Relaxed structures: V2HfSi

One point defect at a time was put into V2HfSi: Si vacancy; V vacancy; Hf-on-V antisite. The perfect cell has 32 atoms. Its lattice was held, and the atoms relaxed.

A neutral Si vacancy in V2HfSi (Fm-3m), 32-atom cell, spin-polarized, relaxed in PBEsol (VASP) (doubtful):
{"group": "Fm-3m", "cell": {"a": 12.219}, "sites": [["Hf", "8c", 0.25, 0.25, 0.25], ["Hf", "24e", 0, 0, 0.2428], ["Si", "4a", 0, 0, 0], ["Si", "24d", 0, 0.25, 0.25], ["V", "32f", 0.116, 0.116, 0.384], ["V", "32f", 0.1244, 0.1244, 0.1244]]}

A neutral V vacancy in V2HfSi (Fm-3m), 32-atom cell, relaxed in PBEsol (VASP) (doubtful):
{"group": "F-43m", "cell": {"a": 12.219}, "sites": [["Hf", "16e", 0.1142, 0.1142, 0.1142], ["Hf", "16e", 0.1255, 0.1255, 0.6255], ["Si", "16e", 0.1253, 0.1253, 0.3747], ["Si", "16e", 0.1275, 0.1275, 0.8725], ["V", "4b", 0, 0, 0.5], ["V", "4c", 0.25, 0.25, 0.25], ["V", "4d", 0.25, 0.25, 0.75], ["V", "24f", 0, 0, 0.2563], ["V", "24g", 0.0038, 0.25, 0.25]]}

A neutral Hf-on-V antisite in V2HfSi (Fm-3m), 32-atom cell, relaxed in PBEsol (VASP) (doubtful):
{"group": "F-43m", "cell": {"a": 12.219}, "sites": [["Hf", "4a", 0, 0, 0], ["Hf", "16e", 0.1249, 0.1249, 0.6249], ["Hf", "16e", 0.1287, 0.1287, 0.1287], ["Si", "16e", 0.1248, 0.1248, 0.3752], ["Si", "16e", 0.1292, 0.1292, 0.8708], ["V", "4b", 0, 0, 0.5], ["V", "4c", 0.25, 0.25, 0.25], ["V", "4d", 0.25, 0.25, 0.75], ["V", "24f", 0, 0, 0.2499], ["V", "24g", 0.0003, 0.25, 0.25]]}
